Ni2CoAl2 (R3m)

Ni2CoAl2 was derived from Ni2CuAl2 (R3m; itself made from Al by substitution) by replacing Cu by Co.

Structure relaxed by PBEsol in the program VASP. Relaxed separately: the machine-learned potential PET-OMat-S.

Computing times, on virtual CPUs of a shared server
Method | k-points | One run
PBEsol (VASP) | 15×15×15 | 2.6 min on 6 CPUs
PET-OMat-S | n/a | under 1 s on 1 CPU
One run is the wall time to compute the 5-atom cell from scratch, at fixed geometry with those k-points, plus any analysis of its bands, orbitals and charges, which differs between methods.

The plasma energy is the unscreened one, from the bands' slopes on the Fermi surface, which was sampled on a fine grid of its own, and not on the k-mesh. It is not the plasmon's energy, which is shifted by transitions between bands. Among metals that have been measured, Drude fits to optical data mostly come within 10% of such values for simple and noble metals. They are up to about 40% lower for transition metals and their compounds, and lower still for strongly correlated ones. The mean over directions is a root mean square. The spins were started parallel, and another order may lie lower.

Method | Formation energy (eV/atom) | Spin moment per atom (μB) | Volume per atom (Å³) | Drude plasma energy (mean over directions), in eV
PBEsol | −0.238 | 0.24 | 11.73 | 4.28
PET-OMat-S | −0.244 | n/a | 12.09 | n/a

It has no band gap in PBEsol, and the states at the Fermi level are mainly Co d and Ni d. The force field EAM disagrees on the volume per atom, giving 13.04 Å³.

At 0 K, PET-OMat-S finds no imaginary vibration in a supercell of 80 atoms.

{"space_group": "R3m (No. 160, hexagonal axes)", "abc_angstrom": [2.638, 2.638, 29.197], "angles": [90, 90, 120], "sites": [["Al", "3a", 0, 0, 0.8], ["Al", "3a", 0, 0, 0.6001], ["Ni", "3a", 0, 0, 0.0003], ["Ni", "3a", 0, 0, 0.2001], ["Co", "3a", 0, 0, 0.3994]]}